Computed properties of Y2SnSe4 (C2/m)

Y2SnSe4 was derived from Y2SnTe4 (C2/m) by replacing Te by Se.

Our DFT code relaxed the cell in HSE06, with our DFT code's soft PAW datasets, plane waves to 420 eV, Gaussian smearing of 0.02 eV, and energies, forces and stresses corrected to twice the k-points along each axis by r2SCAN's change. A copy was also relaxed with r2SCAN (our DFT code) and the machine-learned potential MACE-MPA-0.

Computing times, on virtual CPUs of a shared AMD EPYC server
Method | k-points | One run
HSE06 (our DFT code) | 4×2×4 | 78 s on 1 CPU
r2SCAN (our DFT code) | 6×4×6 | 68 s on 1 CPU
mBJ (VASP) | 6×4×6 | not given
TASK (GPAW) | 6×4×6 | not given
DD-RSH-CAM (VASP) | 4×2×4 | not given
MACE-MPA-0 | n/a | under 1 s on 1 CPU
One run is the wall time to compute the 7-atom cell from scratch, at fixed geometry with those k-points, plus any analysis of its bands, orbitals and charges, which differs between methods. One run of DD-RSH-CAM (VASP) leaves out the run for its permittivity. Semilocal runs correct the energies, forces and stresses of HSE06 (our DFT code) for a coarse k-mesh, and a single run's time leaves them out.

The HSE06 k-mesh is coarse, which can put its gap about 0.05 eV off.

The crystal is monoclinic (C2/m). Its primitive cell in fractional coordinates:
a, b, c = 4.14, 7.164, 8.052 Å; α, β, γ = 114.54°, 104.9°, 90°
Y 0.2686 0.2791 0.5373
Y 0.7314 0.7209 0.4627
Sn 0 0 0
Se 0.1315 0.4518 0.2631
Se 0.8685 0.5482 0.7369
Se 0.3565 0.0018 0.7131
Se 0.6435 0.9982 0.2869

Y has 6 Se at 2.80 to 2.96 Å; Sn has 6 Se at 3.00 to 3.05 Å.

Band gap (eV): HSE06 gives 1.27, r2SCAN gives 1.00
Formation energy (eV/atom): HSE06 gives −1.622, r2SCAN gives −1.648, MACE-MPA-0 gives −1.456
Volume per atom (Å³): HSE06 gives 29.77, r2SCAN gives 29.74, MACE-MPA-0 gives 30.14
Bulk modulus (GPa): MACE-MPA-0 gives 42
Harmonic-mean hole mass (m_e): r2SCAN gives 0.55
Shear modulus (GPa): MACE-MPA-0 gives 19

In HSE06 the gap is indirect. Local-orbital LDA in the program CP2K disagrees on the band gap, giving 0.51 eV. PBEsol in our DFT code disagrees on the band gap, giving 0.61 eV.

At 0 K, HSE06 finds no imaginary vibration at the zone centre.